Relaxed structures: Sb2As2Se3Te3

In Sb2As2Se3Te3, one Se atom in 9 (site 1 of 3) was replaced by P, I or Bi. All runs used one cell of 30 atoms, in which the atoms and the lattice relaxed.

P substituting for Se (site 1 of 3) in Sb2As2Se3Te3 (Cm), 1 in 9, relaxed in PBE+D3(BJ) (VASP):
30
Lattice="5.9654 3.4441 -0.0099 0.0257 -6.9328 0.005 -1.9648 -1.1344 -19.0069" pbc="T T T"
Sb 2.084 -3.479 -17.287
Sb -0.009 -0.005 -17.274
Sb 4.02 0.055 -17.292
Te 0.066 -2.301 -15.436
Te 4.031 -2.281 -15.441
Te 2.01 1.16 -15.444
Se 0.014 -4.627 -12.783
Se 1.991 -1.163 -12.788
Se 3.969 2.291 -12.801
As 2.014 -3.473 -11.424
As 0.007 0.004 -11.419
As 3.991 -0.008 -11.429
Se 0.017 -2.309 -9.782
Se 4 -2.319 -9.787
Se 1.996 1.152 -9.793
Sb 0.038 -4.62 -7.913
Sb 2.009 -1.146 -7.918
Sb 4.009 2.315 -7.921
Te 2.031 -3.458 -6.074
Te 0.024 0.014 -6.056
Te 4.012 0 -6.079
Te -0.011 -2.324 -3.219
Te 3.973 -2.336 -3.224
Te 1.972 1.139 -3.234
As 0.019 -4.79 -1.584
As 1.852 -1.078 -1.589
As 4.124 2.381 -1.572
P -0.005 -0.003 -0.112
Se 2.002 -3.477 -0.003
Se 3.981 -0.016 -0.008

I substituting for Se (site 1 of 3) in Sb2As2Se3Te3 (Cm), 1 in 9, relaxed in PBE+D3(BJ) (VASP):
30
Lattice="6.1106 3.5279 0.012 0.0185 -7.0879 -0.006 -2.0653 -1.1924 -18.7257" pbc="T T T"
Sb 1.922 -3.507 -16.785
Sb 4.054 -0.142 -16.779
Sb 0.073 0.042 -16.78
Te -0.06 -2.356 -15.009
Te 4.059 -2.434 -15.003
Te 2.053 1.185 -15.002
Se -0.003 -4.732 -12.528
Se 2.029 -1.197 -12.522
Se 4.059 2.344 -12.501
As 2.019 -3.557 -11.227
As -0.018 -0.01 -11.224
As 4.058 -0.033 -11.221
Se -0.003 -2.368 -9.638
Se 4.077 -2.379 -9.632
Se 2.021 1.167 -9.629
Sb 0.003 -4.724 -7.871
Sb 2.039 -1.196 -7.865
Sb 4.054 2.341 -7.862
Te -0.009 -0.005 -6.069
Te 2.041 -3.556 -6.048
Te 4.071 -0.014 -6.042
Te 4.121 -2.394 -3.32
Te 0.006 -2.322 -3.326
Te 1.996 1.152 -3.321
As 0.007 -4.563 -1.782
As 2.181 -1.273 -1.776
As 3.925 2.266 -1.769
Se 2.052 -3.549 -0.06
Se 4.082 -0.009 -0.055
I 0.001 0 -0.036

Bi substituting for Se (site 1 of 3) in Sb2As2Se3Te3 (Cm), 1 in 9, relaxed in PBE+D3(BJ) (VASP):
30
Lattice="6.0276 3.4801 -0.005 0.0153 -6.9866 0.0025 -1.9972 -1.1531 -19.1432" pbc="T T T"
Se 0.029 -4.643 -19.137
Se 2.036 -1.16 -19.14
Sb 1.98 -3.466 -17.259
Sb 4.032 -0.059 -17.261
Sb 0.041 0.024 -17.241
Te 4.042 -2.372 -15.418
Te -0.018 -2.301 -15.416
Te 2.063 1.191 -15.426
Se 0.02 -4.651 -12.82
Se 2.025 -1.164 -12.823
Se 4.019 2.32 -12.833
As 2.002 -3.502 -11.474
As -0.001 0 -11.468
As 4.011 -0.021 -11.477
Se 4.044 -2.325 -9.851
Se 2.022 1.167 -9.854
Se 0.024 -2.322 -9.848
Sb 0.022 -4.656 -8.008
Sb 2.021 -1.159 -8.01
Sb 4.036 2.33 -7.995
Te 2.037 -3.484 -6.167
Te 0.026 0.015 -6.166
Te 4.044 0 -6.169
Te 4.089 -2.378 -3.381
Te 0.001 -2.256 -3.379
Te 1.959 1.131 -3.377
As -0.01 -4.676 -1.759
As 1.989 -1.177 -1.762
As 4.01 2.315 -1.78
Bi 0.004 0.002 -0.067
